Lu4Sn3GeO14 (R-3m)

Lu4Sn3GeO14 was built from Lu2Sn2O7 (Fd-3m) by replacing 25% of the Sn by Ge in an ordered pattern.

How was it computed?
We optimised the atoms and lattice with plane-wave r2SCAN in VASP, keeping the symmetry. We then ran the hybrid HSE06 (VASP) and TASK (GPAW) on the result. For comparison we relaxed it with PBEsol (VASP).

Computing times, on virtual CPUs of a shared AMD EPYC server
Method | k-points | One run
r2SCAN (VASP) | 3×3×3 | not given
PBEsol (VASP) | 3×3×3 | not given
TASK (GPAW) | 3×3×3 | 30 min on 8 CPUs
HSE06 (VASP) | 2×2×2 | not given
One run is the wall time to compute the 22-atom cell from scratch, at fixed geometry with those k-points, plus any analysis of its bands, orbitals and charges, which differs between methods.

Optical values are for the mean permittivity over polarisations, from direct transitions, broadened by 0.1 eV or more, and lack excitons, local fields and phonons. They have a k-mesh of their own (6×6×6), which can leave them a few per cent off. For HSE06 they come from the transitions of r2SCAN, all moved by the difference between the direct gaps, which can jump by a few tenths of an eV where that gap changes its k-point or its bands. The onset of absorption is not the band gap. In tests on known crystals, it was typically 23% too low in PBEsol and 8% too low in r2SCAN, but 9% too high with the hybrid HSE06. In tests on transparent crystals, the index at 589 nm was typically 11% too high in PBEsol and 6% too high in r2SCAN, and 3 or 4% off with the hybrid HSE06.

Where are the atoms?
{"space_group": "R-3m (No. 166, hexagonal axes)", "abc_angstrom": [7.205, 7.205, 17.719], "angles": [90, 90, 120], "sites": [["O", "6c", 0, 0, 0.1263], ["O", "18h", 0.0689, 0.5344, 0.113], ["O", "18h", 0.3786, 0.1893, 0.034], ["Ge", "3b", 0, 0, 0.5], ["Sn", "9e", 0, 0.5, 0], ["Lu", "3a", 0, 0, 0], ["Lu", "9d", 0, 0.5, 0.5]]}

Lu has 8 O at 2.20 to 2.51 Å; Sn has 6 O at 2.05 Å; Ge has 6 O at 1.90 Å.

What is known of its stability?
Its r2SCAN energy of mixing from Lu2Sn2O7 and Lu2Ge2O7 in the Fd-3m structure is +3 meV/atom.

What does the calculation predict?
Property | r2SCAN | HSE06 | PBEsol | TASK
Band gap (eV) | 3.52 | 4.52 | 2.75 | 4.48
Formation energy (eV/atom) | −2.841 | n/a | −2.659 | n/a
Volume per atom (Å³) | 12.07 | n/a | 12.02 | n/a
Onset of strong absorption (10 per μm), in eV | 5.21 | 6.04 | 4.45 | n/a
Reflectance at 589 nm (%) | 11.7 | 10.5 | 14.2 | n/a
Refractive index at 589 nm | 2.04 | 1.96 | 2.21 | n/a

In r2SCAN the gap is direct; the valence edge is mainly O p; the conduction edge is mainly Sn s and O s.